Relaxed structures from a DFT study of F on Si's site in MoSi2 (P6222)

They can include metastable forms and reference structures, such as a clean host or a free molecule. Learned potentials proposed many of the starting structures, and made any amorphous part.

A periodic cell (FMo24Si47, charge -5), relaxed in r2SCAN:
72
Lattice="0 -7.9397 -6.5772 0 -7.9397 6.5772 -9.1679 0 -6.5772" pbc="T T T"
Si -8.035 -8.547 -11.01
Mo -8.01 -9.91 -8.794
Si -5.702 -8.587 -8.764
Si -8.054 -7.305 -8.762
Si -7.991 -4.61 -8.752
Mo -5.719 -5.947 -8.737
F -8.876 -14.758 -6.866
Si -6.949 -13.22 -6.555
Mo -4.591 -11.893 -6.563
Mo -9.157 -11.796 -6.558
Si -6.868 -10.596 -6.567
Si -4.583 -9.234 -6.563
Mo -6.877 -7.945 -6.563
Si -9.159 -6.649 -6.568
Si -4.567 -6.639 -6.568
Si -6.886 -5.266 -6.564
Mo -4.571 -3.966 -6.562
Si -6.84 -2.671 -6.568
Mo -2.385 -7.989 -6.534
Si -1.063 -7.247 -4.501
Si -5.73 -15.205 -4.379
Si -5.756 -12.56 -4.376
Si -3.435 -11.255 -4.373
Si -8.007 -11.243 -4.366
Mo -5.741 -9.908 -4.362
Mo -1.138 -9.946 -4.379
Si -3.45 -8.579 -4.357
Si -5.729 -7.277 -4.364
Mo -8.006 -5.959 -4.39
Mo -3.459 -5.94 -4.376
Si -5.739 -4.619 -4.363
Si -1.126 -4.643 -4.395
Si -7.998 -3.317 -4.376
Si -3.408 -3.326 -4.374
Mo -8.007 -13.847 -4.27
Si -8.043 -8.562 -4.327
Mo -5.708 -2.007 -4.347
Mo -1.203 -13.861 -2.316
Si -3.454 -15.209 -2.187
Si -3.408 -12.562 -2.167
Si -5.756 -11.254 -2.183
Si -1.171 -11.254 -2.189
Mo -8.052 -9.944 -2.178
Mo -3.437 -9.913 -2.193
Si -5.706 -8.586 -2.182
Si -1.116 -8.567 -2.225
Si -3.461 -7.282 -2.179
Mo -1.169 -5.96 -2.173
Mo -5.726 -5.948 -2.167
Si -8.036 -4.639 -2.172
Si -3.428 -4.62 -2.181
Si -5.777 -3.322 -2.179
Si -1.172 -3.319 -2.188
Mo -3.448 -1.991 -2.189
Si -8.149 -7.254 -2.019
Si -2.185 -13.274 0.011
Si -2.277 -10.612 0.006
Si -4.583 -9.255 0.015
Si -0.004 -9.266 0.012
Mo -6.708 -8.042 -0.006
Mo -2.275 -7.95 0.01
Si -4.577 -6.655 0.017
Si -2.302 -5.265 0.004
Mo -0.007 -3.979 0.018
Si -2.297 -2.668 0.005
Si -0.017 -1.295 0.017
Mo -1.168 -9.907 2.227
Si -3.459 -8.585 2.204
Si -1.125 -7.307 2.193
Mo -3.466 -5.93 2.173
Si -1.191 -4.603 2.189
Si -1.128 -8.559 4.429

A periodic cell (FMo24Si47, charge -3), relaxed in HSE06:
72
Lattice="0 -7.9397 -6.5772 0 -7.9397 6.5772 -9.1679 0 -6.5772" pbc="T T T"
Si -8.08 -8.561 -10.969
Mo -8.011 -9.91 -8.788
Si -5.712 -8.597 -8.751
Si -8.056 -7.298 -8.755
Mo -5.714 -5.937 -8.731
Si -7.984 -4.612 -8.747
Mo -4.599 -11.9 -6.579
Mo -9.165 -11.809 -6.56
Si -6.873 -10.586 -6.565
Si -4.58 -9.226 -6.559
Mo -6.881 -7.942 -6.566
Si -4.564 -6.628 -6.568
Si -6.88 -5.259 -6.571
Si -6.934 -13.178 -6.53
Mo -2.369 -7.988 -6.536
Si -6.855 -2.661 -6.54
Si -1.053 -7.234 -4.526
Si -5.745 -12.552 -4.366
Si -8.007 -11.239 -4.358
Si -3.447 -11.249 -4.367
Mo -5.739 -9.906 -4.368
Mo -1.154 -9.948 -4.352
Si -8.042 -8.593 -4.391
Si -3.451 -8.58 -4.352
Si -5.725 -7.277 -4.372
Mo -8.013 -5.938 -4.421
Mo -3.467 -5.936 -4.363
Si -5.735 -4.615 -4.374
Si -1.122 -4.641 -4.387
Si -8.013 -3.319 -4.361
Si -3.418 -3.313 -4.375
Mo -5.714 -1.988 -4.373
Si -5.704 -15.223 -4.328
Mo -7.988 -13.847 -4.276
Mo -1.209 -13.858 -2.318
Si -3.453 -15.21 -2.186
Si -3.41 -12.562 -2.152
Si -1.185 -11.26 -2.181
Si -5.744 -11.243 -2.176
Mo -8.006 -9.896 -2.151
Mo -3.46 -9.906 -2.18
Si -5.754 -8.577 -2.157
Si -1.128 -8.556 -2.224
Si -3.472 -7.279 -2.184
Si -8.119 -7.249 -2.249
Mo -5.781 -5.974 -2.161
Mo -1.165 -5.958 -2.171
Si -8.051 -4.65 -2.157
Si -3.412 -4.604 -2.18
Si -5.782 -3.324 -2.178
Si -1.183 -3.317 -2.181
Mo -3.455 -1.987 -2.186
F -8.573 -7.02 -0.448
Si -2.144 -13.302 0.019
Mo -4.576 -11.895 0.015
Si -2.28 -10.617 0.014
Si -0.021 -9.277 -0.008
Si -4.564 -9.248 0.015
Mo -2.291 -7.948 0.016
Si 0.001 -6.654 0.003
Si -4.585 -6.645 0.019
Si -2.304 -5.27 0.006
Mo -0.014 -3.966 0.008
Si -2.316 -2.667 0.013
Si -0.054 -1.372 0.035
Mo -6.816 -7.954 0.118
Mo -1.153 -9.902 2.245
Si -3.45 -8.586 2.217
Si -1.135 -7.301 2.195
Mo -3.482 -5.937 2.169
Si -1.2 -4.602 2.187
Si -1.109 -8.545 4.452

A periodic cell (FMo24Si47, charge -5), relaxed in HSE06:
72
Lattice="0 -7.9397 -6.5772 0 -7.9397 6.5772 -9.1679 0 -6.5772" pbc="T T T"
Si -8.024 -8.55 -11.009
Mo -8.026 -9.905 -8.81
Si -5.723 -8.575 -8.785
Si -8.078 -7.297 -8.777
Mo -5.735 -5.931 -8.765
Si -8.01 -4.6 -8.769
F -9.158 -15.177 -6.605
Si -6.998 -13.272 -6.584
Mo -4.617 -11.889 -6.576
Si -6.894 -10.607 -6.586
Si -4.62 -9.227 -6.587
Mo -6.906 -7.939 -6.589
Si -4.6 -6.621 -6.593
Si -6.898 -5.253 -6.592
Si -6.875 -2.642 -6.586
Mo -2.491 -7.985 -6.548
Si -1.121 -7.251 -4.456
Si -5.739 -15.193 -4.401
Si -5.787 -12.551 -4.405
Si -8.038 -11.241 -4.384
Si -3.443 -11.248 -4.403
Mo -5.77 -9.904 -4.376
Mo -1.137 -9.924 -4.422
Si -8.059 -8.569 -4.36
Si -3.486 -8.575 -4.384
Si -5.74 -7.269 -4.398
Mo -8.009 -5.95 -4.42
Mo -3.482 -5.927 -4.395
Si -1.145 -4.651 -4.416
Si -5.751 -4.603 -4.391
Si -8.014 -3.308 -4.401
Si -3.424 -3.318 -4.396
Mo -5.722 -1.992 -4.379
Mo -8.042 -13.846 -4.269
Mo -1.172 -13.848 -2.327
Si -3.475 -15.196 -2.197
Si -3.416 -12.551 -2.192
Si -5.776 -11.244 -2.201
Si -1.175 -11.242 -2.216
Mo -8.077 -9.921 -2.179
Mo -3.441 -9.907 -2.226
Si -5.709 -8.575 -2.205
Si -1.137 -8.569 -2.236
Si -3.472 -7.271 -2.199
Mo -5.72 -5.93 -2.207
Mo -1.197 -5.95 -2.181
Si -8.053 -4.656 -2.181
Si -3.447 -4.608 -2.203
Si -5.789 -3.314 -2.202
Si -1.192 -3.309 -2.2
Mo -3.476 -1.989 -2.219
Si -8.095 -7.257 -2.148
Si -2.209 -13.272 -0.017
Mo -4.588 -11.89 -0.012
Mo -0.015 -11.806 -0.007
Si -2.296 -10.608 -0.014
Si -0.024 -9.263 -0.012
Si -4.59 -9.228 -0.014
Mo -6.701 -7.991 -0.04
Mo -2.294 -7.944 -0.004
Si -4.59 -6.626 -0.005
Si -0.011 -6.631 -0.012
Si -2.319 -5.25 -0.013
Mo -0.022 -3.982 -0.004
Si -2.309 -2.643 -0.02
Si -0.024 -1.148 -0.009
Mo -1.178 -9.902 2.207
Si -3.474 -8.574 2.185
Si -1.133 -7.296 2.176
Mo -3.469 -5.928 2.159
Si -1.194 -4.599 2.175
Si -1.169 -8.553 4.41

A periodic cell (FMo24Si47, charge -2, net moment 1 μB), relaxed in HSE06:
72
Lattice="0 -7.9397 -6.5772 0 -7.9397 6.5772 -9.1679 0 -6.5772" pbc="T T T"
Si -8.081 -8.562 -10.968
Mo -8.012 -9.912 -8.789
Si -5.712 -8.595 -8.753
Si -8.055 -7.295 -8.757
Mo -5.715 -5.936 -8.733
Si -7.983 -4.613 -8.749
Mo -4.599 -11.898 -6.581
Mo -9.164 -11.809 -6.557
Si -6.877 -10.584 -6.565
Si -4.589 -9.227 -6.558
Mo -6.881 -7.942 -6.566
Si -9.164 -6.652 -6.574
Si -4.564 -6.627 -6.569
Si -6.88 -5.261 -6.57
Si -6.936 -13.181 -6.529
Mo -2.371 -7.988 -6.541
Si -6.858 -2.661 -6.54
Si -1.055 -7.231 -4.528
Si -5.748 -12.553 -4.367
Si -3.45 -11.256 -4.369
Si -8.004 -11.238 -4.358
Mo -5.738 -9.91 -4.365
Mo -1.154 -9.944 -4.352
Si -8.043 -8.594 -4.389
Si -3.444 -8.573 -4.353
Si -5.725 -7.278 -4.372
Mo -8.015 -5.937 -4.42
Mo -3.463 -5.938 -4.362
Si -5.737 -4.618 -4.376
Si -1.119 -4.639 -4.387
Si -8.011 -3.317 -4.361
Si -3.421 -3.322 -4.377
Mo -5.715 -1.99 -4.367
Si -5.706 -15.223 -4.328
Mo -7.988 -13.847 -4.277
Mo -1.209 -13.859 -2.319
Si -3.457 -15.213 -2.184
Si -1.184 -11.261 -2.181
Si -5.747 -11.249 -2.175
Mo -8.005 -9.895 -2.151
Mo -3.458 -9.906 -2.185
Si -5.754 -8.576 -2.158
Si -1.127 -8.551 -2.223
Si -3.474 -7.284 -2.18
Si -8.115 -7.249 -2.249
Mo -5.781 -5.972 -2.162
Mo -1.163 -5.96 -2.172
Si -8.052 -4.65 -2.158
Si -3.411 -4.603 -2.179
Si -5.787 -3.332 -2.176
Si -1.184 -3.32 -2.182
Mo -3.455 -1.986 -2.19
Si -3.408 -12.557 -2.148
F -8.572 -7.019 -0.448
Si -2.142 -13.306 0.02
Mo -4.577 -11.892 0.013
Si -2.277 -10.613 0.015
Si -4.569 -9.253 0.016
Si -0.018 -9.277 -0.007
Mo -2.292 -7.95 0.014
Si -4.591 -6.642 0.019
Si -2.305 -5.272 0.004
Mo -0.013 -3.967 0.007
Si -2.31 -2.666 0.012
Si -0.047 -1.374 0.036
Mo -6.817 -7.955 0.12
Si -3.446 -8.579 2.216
Si -1.137 -7.299 2.192
Mo -3.479 -5.937 2.17
Si -1.196 -4.6 2.188
Mo -1.155 -9.9 2.254
Si -1.105 -8.534 4.454

A periodic cell (FMo24Si47, charge -4, net moment 1 μB), relaxed in HSE06:
72
Lattice="0 -7.9397 -6.5772 0 -7.9397 6.5772 -9.1679 0 -6.5772" pbc="T T T"
Si -8.061 -8.56 -10.991
Mo -8.016 -9.909 -8.792
Si -5.707 -8.593 -8.756
Si -8.06 -7.302 -8.759
Mo -5.717 -5.938 -8.732
Si -7.987 -4.607 -8.748
Mo -4.599 -11.889 -6.574
Mo -9.166 -11.803 -6.562
Si -6.875 -10.582 -6.567
Si -4.58 -9.228 -6.558
Mo -6.88 -7.943 -6.568
Si -9.166 -6.655 -6.573
Si -4.567 -6.631 -6.568
Si -6.882 -5.257 -6.566
Si -6.942 -13.185 -6.542
Mo -2.374 -7.983 -6.532
Si -6.841 -2.654 -6.546
Si -1.049 -7.239 -4.533
Si -5.748 -12.558 -4.372
Si -8.007 -11.238 -4.361
Si -3.447 -11.247 -4.369
Mo -5.745 -9.902 -4.365
Mo -1.149 -9.944 -4.364
Si -8.045 -8.585 -4.371
Si -3.457 -8.576 -4.352
Si -5.735 -7.273 -4.365
Mo -8.013 -5.949 -4.408
Mo -3.471 -5.935 -4.365
Si -5.735 -4.621 -4.365
Si -1.123 -4.64 -4.385
Si -8.006 -3.314 -4.366
Si -3.418 -3.314 -4.371
Si -5.707 -15.216 -4.344
Mo -7.998 -13.839 -4.271
Mo -5.699 -2.009 -4.339
Mo -1.22 -13.854 -2.326
Si -3.453 -15.205 -2.189
Si -3.418 -12.56 -2.154
Si -1.188 -11.257 -2.189
Si -5.751 -11.243 -2.179
Mo -8.034 -9.91 -2.168
Mo -3.453 -9.908 -2.19
Si -1.129 -8.558 -2.228
Si -3.471 -7.281 -2.177
Si -8.132 -7.245 -2.169
Mo -1.172 -5.961 -2.171
Si -8.051 -4.639 -2.167
Si -3.419 -4.606 -2.176
Si -5.782 -3.324 -2.175
Si -1.181 -3.315 -2.185
Mo -3.447 -1.983 -2.179
Si -5.748 -8.582 -2.149
Mo -5.771 -5.966 -2.149
F -8.612 -6.971 -0.46
Si -2.152 -13.294 0.022
Mo -4.576 -11.895 0.015
Si -2.282 -10.612 0.009
Si -4.566 -9.262 0.021
Si -0.015 -9.279 -0.004
Mo -2.282 -7.954 0.016
Si -4.584 -6.658 0.026
Si -2.304 -5.266 0.004
Mo -0.013 -3.968 0.013
Si -2.312 -2.661 0.01
Si -0.038 -1.358 0.027
Mo -6.728 -8.034 0.093
Mo -1.159 -9.908 2.236
Si -3.452 -8.586 2.216
Si -1.13 -7.305 2.193
Mo -3.478 -5.928 2.169
Si -1.202 -4.598 2.186
Si -1.118 -8.55 4.446

A periodic cell (FMo24Si47, charge -3), relaxed in DD-RSH-CAM:
72
Lattice="0 -7.9397 -6.5772 0 -7.9397 6.5772 -9.1679 0 -6.5772" pbc="T T T"
Si -8.08 -8.56 -10.972
Mo -8.014 -9.908 -8.785
Si -8.055 -7.296 -8.757
Si -5.712 -8.598 -8.749
Mo -5.717 -5.936 -8.733
Si -7.987 -4.614 -8.746
Mo -4.599 -11.9 -6.576
Mo -9.165 -11.81 -6.559
Si -6.872 -10.582 -6.565
Si -4.582 -9.229 -6.556
Mo -6.88 -7.94 -6.564
Si -9.166 -6.653 -6.573
Si -4.562 -6.627 -6.567
Si -6.882 -5.261 -6.568
Mo -4.582 -3.955 -6.56
Si -6.929 -13.174 -6.524
Mo -2.365 -7.988 -6.538
Si -6.856 -2.661 -6.536
Si -1.05 -7.226 -4.537
Si -5.744 -12.552 -4.363
Si -8.012 -11.238 -4.358
Si -3.451 -11.248 -4.361
Mo -5.74 -9.904 -4.366
Mo -1.157 -9.948 -4.352
Si -8.043 -8.593 -4.388
Si -3.448 -8.578 -4.35
Si -5.726 -7.274 -4.369
Mo -8.017 -5.939 -4.413
Mo -3.463 -5.936 -4.367
Si -5.735 -4.616 -4.371
Si -1.121 -4.636 -4.388
Si -8.016 -3.318 -4.357
Si -3.421 -3.314 -4.375
Mo -5.714 -1.989 -4.365
Si -5.703 -15.223 -4.329
Mo -7.99 -13.851 -4.286
Mo -1.218 -13.855 -2.316
Si -3.454 -15.21 -2.185
Si -1.186 -11.258 -2.18
Si -5.745 -11.239 -2.173
Mo -8.01 -9.9 -2.15
Mo -3.46 -9.905 -2.177
Si -5.765 -8.57 -2.157
Si -1.13 -8.554 -2.226
Si -3.471 -7.278 -2.183
Si -8.132 -7.242 -2.234
Mo -5.774 -5.974 -2.159
Mo -1.162 -5.958 -2.175
Si -8.052 -4.648 -2.151
Si -3.414 -4.607 -2.18
Si -5.783 -3.324 -2.176
Si -1.183 -3.315 -2.181
Mo -3.452 -1.987 -2.184
Si -3.413 -12.563 -2.146
F -8.519 -7.039 -0.538
Si -2.14 -13.308 0.02
Si -2.281 -10.616 0.014
Si -4.568 -9.251 0.016
Si -0.024 -9.274 -0.009
Mo -2.292 -7.947 0.017
Si -4.583 -6.646 0.022
Si -2.304 -5.271 0.007
Mo -0.014 -3.969 0.011
Si -2.316 -2.667 0.015
Si -0.061 -1.379 0.037
Mo -6.798 -7.966 0.123
Mo -1.154 -9.902 2.24
Si -3.45 -8.586 2.217
Si -1.136 -7.3 2.196
Mo -3.481 -5.936 2.172
Si -1.199 -4.601 2.188
Si -1.117 -8.547 4.447

A periodic cell (FMo24Si47, charge -5), relaxed in DD-RSH-CAM:
72
Lattice="0 -7.9397 -6.5772 0 -7.9397 6.5772 -9.1679 0 -6.5772" pbc="T T T"
Si -8.013 -8.559 -11.001
Mo -8.03 -9.908 -8.811
Si -5.727 -8.577 -8.784
Si -8.079 -7.297 -8.775
Mo -5.74 -5.929 -8.769
Si -8.015 -4.601 -8.77
F -9.167 -15.273 -6.594
Si -7.004 -13.279 -6.591
Mo -4.614 -11.884 -6.572
Si -6.893 -10.599 -6.587
Si -4.62 -9.232 -6.585
Mo -2.496 -7.977 -6.554
Mo -6.905 -7.94 -6.59
Si -4.603 -6.615 -6.597
Si -6.899 -5.254 -6.591
Si -6.875 -2.629 -6.586
Si -5.735 -15.189 -4.398
Si -5.783 -12.554 -4.409
Si -8.047 -11.235 -4.382
Si -3.444 -11.245 -4.401
Mo -5.776 -9.902 -4.372
Mo -1.132 -9.914 -4.433
Si -8.053 -8.572 -4.36
Si -3.488 -8.577 -4.388
Si -5.749 -7.264 -4.399
Si -1.133 -7.245 -4.448
Mo -8.008 -5.951 -4.416
Mo -3.486 -5.926 -4.398
Si -1.143 -4.653 -4.414
Si -5.746 -4.603 -4.392
Si -8.016 -3.302 -4.404
Si -3.428 -3.314 -4.396
Mo -5.721 -1.988 -4.38
Mo -8.047 -13.847 -4.278
Mo -1.168 -13.85 -2.319
Si -3.478 -15.195 -2.2
Si -3.42 -12.553 -2.189
Si -5.774 -11.243 -2.201
Si -1.169 -11.238 -2.217
Mo -8.082 -9.914 -2.17
Mo -3.437 -9.905 -2.231
Si -5.706 -8.574 -2.204
Si -1.143 -8.574 -2.236
Si -3.465 -7.267 -2.199
Mo -1.199 -5.951 -2.183
Mo -5.716 -5.93 -2.202
Si -8.056 -4.655 -2.186
Si -3.453 -4.609 -2.202
Si -5.785 -3.313 -2.202
Si -1.189 -3.306 -2.198
Mo -3.478 -1.987 -2.221
Si -8.091 -7.252 -2.148
Si -2.201 -13.281 -0.014
Mo -4.586 -11.886 -0.014
Mo -0.014 -11.819 -0.005
Si -2.296 -10.602 -0.016
Si -0.022 -9.272 -0.013
Si -4.587 -9.234 -0.018
Mo -6.695 -7.982 -0.032
Mo -2.288 -7.945 -0.002
Si -4.584 -6.62 -0.002
Si -0.011 -6.625 -0.011
Si -2.316 -5.251 -0.013
Mo -0.023 -3.986 -0.003
Si -2.309 -2.63 -0.021
Si -0.023 -1.123 -0.011
Mo -1.176 -9.904 2.204
Si -3.47 -8.576 2.183
Si -1.132 -7.294 2.176
Mo -3.465 -5.926 2.163
Si -1.189 -4.597 2.175
Si -1.179 -8.563 4.402

A periodic cell (FMo24Si47, charge -2, net moment 1 μB), relaxed in DD-RSH-CAM:
72
Lattice="0 -7.9397 -6.5772 0 -7.9397 6.5772 -9.1679 0 -6.5772" pbc="T T T"
Si -8.085 -8.558 -10.971
Mo -8.015 -9.911 -8.788
Si -5.712 -8.593 -8.751
Si -8.054 -7.295 -8.758
Mo -5.718 -5.936 -8.735
Si -7.987 -4.614 -8.747
Mo -4.599 -11.901 -6.576
Mo -9.164 -11.81 -6.556
Si -6.878 -10.579 -6.564
Si -4.589 -9.231 -6.556
Mo -6.882 -7.941 -6.563
Si -9.165 -6.652 -6.573
Si -4.562 -6.625 -6.568
Si -6.882 -5.262 -6.567
Mo -4.582 -3.952 -6.56
Si -6.929 -13.175 -6.523
Mo -2.368 -7.989 -6.543
Si -6.858 -2.659 -6.536
Si -1.052 -7.222 -4.541
Si -5.747 -12.551 -4.364
Si -3.451 -11.256 -4.363
Si -8.009 -11.239 -4.358
Mo -5.739 -9.908 -4.363
Mo -1.157 -9.944 -4.351
Si -8.047 -8.592 -4.386
Si -3.442 -8.572 -4.352
Si -5.725 -7.277 -4.371
Mo -8.02 -5.939 -4.413
Mo -3.46 -5.939 -4.366
Si -5.738 -4.617 -4.373
Si -1.118 -4.633 -4.386
Si -8.013 -3.318 -4.359
Si -3.422 -3.323 -4.375
Mo -5.716 -1.99 -4.36
Si -5.705 -15.224 -4.33
Mo -7.991 -13.851 -4.286
Mo -1.218 -13.855 -2.317
Si -3.457 -15.214 -2.184
Si -1.184 -11.261 -2.178
Si -5.746 -11.246 -2.173
Mo -8.008 -9.9 -2.152
Mo -3.457 -9.904 -2.185
Si -5.765 -8.568 -2.158
Si -1.13 -8.548 -2.225
Si -3.473 -7.283 -2.18
Si -8.126 -7.242 -2.233
Mo -5.775 -5.971 -2.163
Mo -1.162 -5.96 -2.175
Si -8.054 -4.646 -2.153
Si -3.413 -4.605 -2.178
Si -5.786 -3.334 -2.174
Si -1.185 -3.32 -2.181
Mo -3.455 -1.988 -2.19
Si -3.41 -12.556 -2.142
F -8.516 -7.035 -0.536
Si -2.133 -13.314 0.022
Si -2.279 -10.611 0.015
Si -4.568 -9.257 0.017
Si -0.021 -9.276 -0.008
Mo -2.293 -7.948 0.017
Si -4.59 -6.643 0.022
Si -2.305 -5.274 0.007
Mo -0.014 -3.969 0.009
Si -2.313 -2.665 0.014
Si -0.055 -1.385 0.038
Mo -6.8 -7.967 0.125
Mo -1.157 -9.9 2.25
Si -3.449 -8.579 2.216
Si -1.137 -7.298 2.193
Mo -3.477 -5.936 2.176
Si -1.196 -4.598 2.188
Si -1.111 -8.535 4.45

A periodic cell (FMo24Si47, charge -4, net moment 1 μB), relaxed in DD-RSH-CAM:
72
Lattice="0 -7.9397 -6.5772 0 -7.9397 6.5772 -9.1679 0 -6.5772" pbc="T T T"
Si -8.055 -8.56 -10.991
Mo -8.015 -9.908 -8.79
Si -5.711 -8.596 -8.753
Si -8.055 -7.299 -8.76
Mo -5.719 -5.939 -8.734
Si -7.994 -4.611 -8.749
Mo -4.6 -11.893 -6.57
Mo -9.165 -11.802 -6.561
Si -6.875 -10.579 -6.566
Si -4.58 -9.233 -6.557
Mo -6.88 -7.942 -6.566
Si -9.165 -6.648 -6.573
Si -4.566 -6.626 -6.568
Si -6.884 -5.265 -6.566
Mo -4.579 -3.958 -6.559
Si -6.937 -13.189 -6.537
Mo -2.375 -7.987 -6.535
Si -6.844 -2.655 -6.548
Si -1.048 -7.232 -4.541
Si -5.745 -12.559 -4.369
Si -8.012 -11.235 -4.362
Si -3.451 -11.245 -4.367
Mo -5.745 -9.902 -4.365
Mo -1.151 -9.946 -4.362
Si -8.042 -8.581 -4.365
Si -3.448 -8.579 -4.352
Si -5.737 -7.271 -4.364
Mo -8.014 -5.948 -4.405
Mo -3.467 -5.937 -4.368
Si -5.733 -4.623 -4.364
Si -1.119 -4.642 -4.387
Si -8.01 -3.312 -4.365
Si -3.419 -3.315 -4.372
Si -5.711 -15.215 -4.343
Mo -7.998 -13.842 -4.272
Mo -5.703 -2.006 -4.343
Mo -1.221 -13.853 -2.325
Si -3.453 -15.205 -2.189
Si -3.42 -12.562 -2.153
Si -1.183 -11.254 -2.185
Si -5.749 -11.241 -2.177
Mo -8.034 -9.912 -2.167
Mo -3.451 -9.907 -2.188
Si -5.75 -8.582 -2.152
Si -1.132 -8.557 -2.229
Si -3.467 -7.278 -2.179
Mo -5.768 -5.963 -2.153
Mo -1.17 -5.959 -2.172
Si -8.055 -4.639 -2.165
Si -3.424 -4.61 -2.177
Si -5.779 -3.323 -2.175
Si -1.177 -3.314 -2.185
Mo -3.448 -1.985 -2.182
Si -8.135 -7.24 -2.145
F -8.602 -6.977 -0.481
Si -2.147 -13.303 0.017
Si -2.283 -10.61 0.01
Si -4.57 -9.262 0.018
Si -0.016 -9.278 -0.002
Mo -2.283 -7.951 0.017
Si -4.584 -6.649 0.023
Si -2.304 -5.273 0.005
Mo -0.014 -3.969 0.015
Si -2.312 -2.661 0.01
Si -0.041 -1.363 0.028
Mo -6.728 -8.029 0.09
Mo -1.159 -9.907 2.234
Si -3.45 -8.588 2.213
Si -1.135 -7.3 2.193
Mo -3.479 -5.929 2.17
Si -1.196 -4.601 2.188
Si -1.125 -8.553 4.44
